Relaxed structures: SnGeSiO6

In SnGeSiO6, every Sn atom was replaced by Zr or Hf. Each began in the structure of SnGeSiO6, and the atoms and the lattice relaxed within its symmetry.

ZrGeSiO6 (P2), unstable to distortion according to a learned potential, relaxed in PBEsol (VASP):
{"group": "P2", "cell": {"a": 5.325, "b": 6.129, "c": 5.657, "beta": 117.1}, "sites": [["Ge", "1b", 0, 0.0116, 0.5], ["O", "2e", 0.1841, 0.8493, 0.7781], ["O", "2e", 0.2237, 0.1738, 0.4281], ["O", "2e", 0.4286, 0.4773, 0.2418], ["Si", "1d", 0.5, 0.3246, 0.5], ["Zr", "1c", 0.5, 0.6631, 0]]}
